Relaxed structures from a DFT study of In on Hf's site in HfO2 (P42/nmc)

They can include metastable forms and reference structures, such as a clean host or a free molecule. Learned potentials proposed many of the starting structures, and made any amorphous part.

A periodic cell (Hf19InO40, charge -2, net moment 1 μB), relaxed in DD-RSH-CAM:
60
Lattice="3.5764 7.1528 -5.2019 3.5764 7.1528 5.2019 7.1528 -3.5764 -5.2019" pbc="T T T"
O 9.798 2.489 -8.109
O 8.14 4.543 -7.524
Hf 6.332 4.476 -6.464
Hf 9.859 4.495 -6.435
O 6.419 2.664 -5.536
O 9.681 2.696 -5.535
O 6.348 6.293 -5.476
O 9.77 6.304 -5.506
O 13.477 9.739 -5.479
O 8.04 8.116 -4.982
O 8.069 0.854 -4.885
O 4.669 4.443 -4.907
O 8.031 4.506 -4.886
O 11.425 8.076 -4.891
Hf 8.052 -0.984 -3.95
Hf 4.389 2.677 -3.866
Hf 8.049 2.68 -3.898
Hf 4.442 6.221 -3.898
Hf 8.045 6.343 -3.949
Hf 11.591 6.28 -3.9
Hf 11.625 9.834 -3.908
Hf 8.077 9.868 -3.899
O 6.293 -0.694 -2.905
O 6.217 2.664 -2.916
O 9.88 2.701 -2.916
O 6.267 6.112 -2.914
O 9.805 6.058 -2.903
O 6.253 9.98 -2.913
O 9.874 10.027 -2.908
O 2.621 2.67 -2.828
O 4.304 8.026 -2.483
O 8.218 8.066 -2.482
O 4.437 0.969 -2.337
O 8.067 1.063 -2.262
O 8.032 4.303 -2.264
O 4.422 4.411 -2.305
O 11.534 7.972 -2.321
O 8.1 11.682 -2.304
Hf 6.23 4.491 -1.373
Hf 6.292 11.599 -1.372
Hf 2.685 0.891 -1.305
Hf 6.254 0.961 -1.34
Hf 9.845 4.399 -1.341
Hf 2.614 4.461 -1.262
In 6.261 8.045 -1.303
Hf 9.815 8.018 -1.234
O 2.601 2.643 -0.272
O 6.199 2.774 -0.278
O 9.906 6.209 -0.304
O 6.28 6.089 -0.126
O 6.243 10.002 -0.125
O 0.908 0.82 0.219
O 8.249 4.438 0.309
O 4.277 4.495 0.295
O 4.328 8.04 0.304
O 8.193 8.05 0.304
Hf 8.083 6.233 1.301
Hf 4.555 6.26 1.335
O 6.323 6.271 2.373
O 4.509 7.974 2.864

A periodic cell (Hf19InO40, charge -3), relaxed in DD-RSH-CAM:
60
Lattice="3.5764 7.1528 -5.2019 3.5764 7.1528 5.2019 7.1528 -3.5764 -5.2019" pbc="T T T"
O 9.77 2.35 -8.149
O 8.181 4.583 -7.515
Hf 6.366 4.483 -6.45
Hf 9.848 4.516 -6.371
O 6.509 2.665 -5.587
O 9.588 2.695 -5.586
O 6.428 6.295 -5.491
O 9.712 6.344 -5.504
O 13.515 9.699 -5.488
O 7.988 8.173 -5.005
O 4.763 4.425 -4.904
O 8.055 4.522 -4.85
O 8.043 0.837 -4.848
O 11.287 8.099 -4.849
Hf 8.046 -1.04 -3.974
Hf 8.05 6.399 -3.973
Hf 8.049 2.679 -3.898
Hf 4.406 6.192 -3.907
Hf 11.564 6.311 -3.887
Hf 11.625 9.833 -3.911
Hf 8.112 9.897 -3.908
Hf 4.335 2.683 -3.841
O 6.201 2.689 -2.952
O 9.897 2.676 -2.952
O 6.265 6.033 -2.959
O 6.256 10.059 -2.957
O 6.312 -0.598 -2.909
O 9.785 5.961 -2.907
O 9.902 10.165 -2.949
O 2.569 2.619 -2.805
O 4.12 7.991 -2.584
O 8.4 8.101 -2.583
O 4.436 1.044 -2.324
O 4.382 4.355 -2.308
O 11.493 7.93 -2.31
O 8.14 11.74 -2.307
O 8.067 1.152 -2.209
O 8.032 4.213 -2.212
Hf 6.248 0.995 -1.355
Hf 9.852 4.364 -1.356
Hf 6.209 4.482 -1.436
Hf 6.314 11.608 -1.434
Hf 2.685 0.892 -1.305
In 6.26 8.045 -1.305
Hf 2.579 4.453 -1.248
Hf 9.825 7.995 -1.17
O 2.525 2.642 -0.285
O 6.162 2.815 -0.286
O 9.963 6.168 -0.302
O 6.317 5.91 -0.026
O 6.207 10.181 -0.024
O 0.961 0.763 0.197
O 8.386 4.412 0.35
O 4.184 4.514 0.297
O 4.251 8.04 0.347
O 8.269 8.049 0.348
Hf 8.112 6.2 1.31
Hf 4.611 6.255 1.361
O 6.378 6.324 2.395
O 4.51 7.902 2.875

A periodic cell (Hf19InO40, net moment 1 μB), relaxed in DD-RSH-CAM:
60
Lattice="3.5764 7.1528 -5.2019 3.5764 7.1528 5.2019 7.1528 -3.5764 -5.2019" pbc="T T T"
O 9.817 2.678 -8.094
O 8.064 4.474 -7.574
Hf 9.832 4.474 -6.567
Hf 6.298 4.46 -6.503
O 6.296 2.683 -5.487
O 9.855 2.715 -5.487
O 6.237 6.236 -5.468
O 9.833 6.253 -5.507
O 13.395 9.837 -5.485
O 8.039 4.465 -4.963
O 8.049 8.021 -4.976
O 8.09 0.899 -4.925
O 4.413 4.428 -4.926
O 11.581 8.105 -4.926
Hf 8.079 -0.91 -3.904
Hf 4.471 2.663 -3.878
Hf 8.059 2.69 -3.902
Hf 4.475 6.236 -3.895
Hf 8.079 6.236 -3.922
Hf 8.07 9.777 -3.928
Hf 11.624 9.91 -3.935
Hf 11.671 6.402 -3.849
O 6.262 -0.877 -2.902
O 6.257 2.695 -2.885
O 9.839 2.659 -2.878
O 6.286 6.168 -2.904
O 9.859 6.189 -2.898
O 6.3 9.932 -2.887
O 9.849 9.886 -2.887
O 2.699 2.708 -2.828
O 4.466 0.907 -2.353
O 8.124 8.035 -2.424
O 4.466 8.05 -2.351
O 8.04 0.906 -2.316
O 8.065 4.44 -2.341
O 4.465 4.49 -2.308
O 11.62 8.015 -2.331
O 8.072 11.693 -2.303
In 6.327 8.046 -1.393
Hf 2.682 0.869 -1.291
Hf 6.257 0.904 -1.314
Hf 2.692 4.47 -1.261
Hf 6.27 4.52 -1.324
Hf 9.868 4.464 -1.334
Hf 9.835 8.046 -1.285
Hf 6.252 11.598 -1.302
O 2.667 2.653 -0.263
O 6.232 2.708 -0.293
O 9.884 6.251 -0.297
O 6.146 6.301 -0.212
O 6.118 9.787 -0.205
O 8.02 4.524 0.235
O 0.901 0.873 0.275
O 4.418 4.432 0.289
O 8.143 8.061 0.259
O 4.317 8.062 0.366
Hf 8.061 6.299 1.286
Hf 4.517 6.136 1.375
O 6.308 6.244 2.356
O 4.503 7.997 2.878
